Trigonal Co3RhTe4Br4 from first principles

This crystal was built from CoTeBr (R3m) by replacing 25% of the Co by Rh in an ordered pattern.

r2SCAN+rVV10: meta-GGA DFT (our DFT code), gave the structure
HSE06: hybrid DFT (VASP), at the r2SCAN+rVV10 geometry
rVV10: plane-wave DFT (our DFT code), relaxed for itself

Computing times, on virtual CPUs of a shared AMD EPYC server
Method | k-points | One run
r2SCAN+rVV10 (our DFT code) | 4×4×4 | 89 s on 1 CPU
rVV10 (our DFT code) | 4×4×4 | 53 s on 1 CPU
r2SCAN+rVV10 (our DFT code, second run) | 4×4×4 | 48 s on 1 CPU
HLE17 (VASP) | 4×4×4 | not given
HSE06 (VASP) | 2×2×2 | not given
HISS (our DFT code) | 2×2×2 | 78 s on 1 CPU
One run is the wall time to compute the 12-atom cell from scratch, at fixed geometry with those k-points, plus any analysis of its bands, orbitals and charges, which differs between methods. Semilocal runs correct the energies, forces and stresses of HSE06 (VASP) and HISS (our DFT code) for a coarse k-mesh, and a single run's time leaves them out.

The properties listed below are for a state with no moment on Co. Spin-orbit coupling is left out of the properties listed below, though the crystal holds Te. The formation energy's elemental references include the Br2 molecule. The HSE06 k-mesh is coarse, which can put its gap about 0.05 eV off.

Property | r2SCAN+rVV10 | HSE06 | rVV10
Band gap (eV) | 0.98 | 1.47 | 0.54
Formation energy (eV/atom) | −0.460 | n/a | −0.400
Volume per atom (Å³) | 23.89 | n/a | 24.58
Bulk modulus (GPa) | 34 | n/a | 36
Harmonic-mean electron mass (m_e) | 0.791 | 0.531 | 0.779

In r2SCAN+rVV10 the valence edge is mainly Te p and Br p.

At 0 K, rVV10 finds no imaginary vibration at the zone centre. Its r2SCAN+rVV10 energy of mixing from CoTeBr and RhTeBr in the R3m structure is +6 meV/atom.

The crystal is trigonal (R3m). Its primitive cell in extended XYZ format, in Å:
12
Lattice="-3.6324 6.2915 0 -7.2648 0 0 3.6324 -2.0972 6.2711" pbc="T T T"
Rh 0 0 0.015
Co 0 -2.091 6.262
Co 1.811 1.046 6.262
Co -1.811 1.046 6.262
Br 0 0 4.856
Br -3.632 0.066 4.807
Br -1.874 3.113 4.807
Br -5.391 3.113 4.807
Te -7.265 4.194 1.366
Te -3.632 4.145 1.399
Te -5.405 1.073 1.399
Te -1.859 1.073 1.399